Relaxed structures: Au3Cu

Films of Au3Cu with (111) faces were cut to different thicknesses. Each has the bulk's composition, and bare surfaces. The in-plane lattice was held at the bulk's, and all atoms relaxed.

The (111) surface of Au3Cu (Pm-3m), 4.6 Å film, relaxed in r2SCAN (VASP):
8
Lattice="5.6758 0 0 -2.8379 4.9154 0 0 0 15.2945" pbc="T T F"
Au 1.422 0.821 6.401
Au 4.254 0.821 6.401
Au 2.838 3.274 6.401
Cu 0 3.277 6.74
Cu 2.838 1.638 8.555
Au 0 1.642 8.894
Au -1.416 4.095 8.894
Au 1.416 4.095 8.894

The (111) surface of Au3Cu (Pm-3m), 6.9 Å film, relaxed in r2SCAN (VASP):
12
Lattice="5.6758 0 0 -2.8379 4.9154 0 0 0 17.5891" pbc="T T F"
Au 1.439 0.831 6.439
Au 4.236 0.831 6.439
Au 2.838 3.253 6.439
Cu 0 3.277 6.616
Au 0 1.638 8.795
Cu 2.838 1.638 8.795
Au -1.419 4.096 8.795
Au 1.419 4.096 8.795
Cu 0 0 10.973
Au 2.838 0.024 11.15
Au 1.439 2.446 11.15
Au 4.236 2.446 11.15

The (111) surface of Au3Cu (Pm-3m), 9.2 Å film, relaxed in r2SCAN (VASP):
16
Lattice="5.6758 0 0 -2.8379 4.9154 0 0 0 19.8836" pbc="T T F"
Au 1.439 0.831 6.436
Au 4.236 0.831 6.436
Au 2.838 3.253 6.436
Cu 0 3.277 6.622
Au 0 1.627 8.797
Cu 2.838 1.638 8.772
Au -1.429 4.102 8.797
Au 1.429 4.102 8.797
Cu 0 0 11.111
Au 2.838 0.012 11.087
Au 1.429 2.452 11.087
Au 4.247 2.452 11.087
Cu 0 3.277 13.261
Au 1.399 0.807 13.448
Au 4.277 0.807 13.448
Au 2.838 3.3 13.448

The (111) surface of Au3Cu (Pm-3m), 11.5 Å film, relaxed in r2SCAN (VASP):
20
Lattice="5.6758 0 0 -2.8379 4.9154 0 0 0 22.1781" pbc="T T F"
Au 1.44 0.831 6.44
Au 4.236 0.831 6.44
Au 2.838 3.253 6.44
Cu 0 3.277 6.608
Au 0 1.63 8.791
Cu 2.838 1.638 8.774
Au -1.426 4.1 8.791
Au 1.426 4.1 8.791
Cu 0 0 11.089
Au 2.838 0 11.089
Au -1.419 2.458 11.089
Au 1.419 2.458 11.089
Au 1.412 0.815 13.387
Au 4.264 0.815 13.387
Cu 0 3.277 13.404
Au 2.838 3.285 13.387
Cu 2.838 1.638 15.57
Au 0 1.663 15.738
Au -1.398 4.084 15.738
Au 1.398 4.084 15.738
